Triclinic Ru2PdNiSiGe3 from first principles

This crystal was derived from Ru2PdNiGe4 (Pm; itself made from NiGe by substitution) by replacing 25% of the Ge by Si in an ordered pattern, then rearranging the Si and Ge atoms into a pattern of space group P1.

Method
r2SCAN: meta-GGA DFT (our DFT code), gave the structure
HSE06: hybrid DFT (our DFT code), at the r2SCAN geometry

Computing times, on virtual CPUs of a shared AMD EPYC server
Method | k-points | One run
r2SCAN (our DFT code) | 6×6×6 | 4.5 min on 2 CPUs
r2SCAN (VASP) | 6×6×6 | not given
r2SCAN (our DFT code, second run) | 6×6×6 | 2.8 min on 2 CPUs
HSE06 (our DFT code) | 6×6×6 | 2.1 min on 16 CPUs
HSE12s (our DFT code) | 6×6×6 | 2.3 min on 16 CPUs
One run is the wall time to compute the 16-atom cell from scratch, at fixed geometry with those k-points, plus any analysis of its bands, orbitals and charges, which differs between methods.

The properties listed below are for a state with no moment on Ni. HSE06 tends to make a metal's bands too wide and its moments too large, so a GGA is often nearer to measurement. The density of states is a broadened average over interpolated bands, and can be 20% or more from the value at the Fermi level itself. The k-mesh alone can make changes of about 3% in the density of states, so its trend here is hardly resolved.

Properties
Method | Formation energy (eV/atom) | Volume per atom (Å³) | Density of states within 0.4 eV of E_F (states/eV per atom)
r2SCAN | −0.355 | 14.43 | 0.33
HSE06 | n/a | n/a | 0.23

It has no band gap in r2SCAN. It has none in HSE06 or HSE12s either.

Stability
At 0 K, PBEsol in our DFT code finds no imaginary vibration at the zone centre. In r2SCAN another ordering, of space group P1, lies 5 meV/atom lower.

Structure
The crystal is triclinic (P1). Its primitive cell in POSCAR format:
Ru2PdNiSiGe3
1.0
-0.0011 -6.3449 0.005
5.6554 -3.1715 -0.008
-0.0115 3.1673 6.4305
Ni Si Ge Ru Pd
2 2 6 4 2
Direct
0.4187 0.9889 0.8016
0.8875 0.9961 0.7966
0.6974 0.6692 0.0599
0.6394 0.8001 0.575
0.1916 0.6769 0.0624
0.0737 0.2969 0.9453
0.5657 0.3102 0.9414
0.1333 0.1836 0.4517
0.629 0.1944 0.452
0.1378 0.804 0.5822
0.0924 0.5011 0.7059
0.6127 0.506 0.7103
0.6652 0.4964 0.3103
0.1493 0.4929 0.309
0.3704 0.9824 0.2042
0.8459 0.9867 0.1977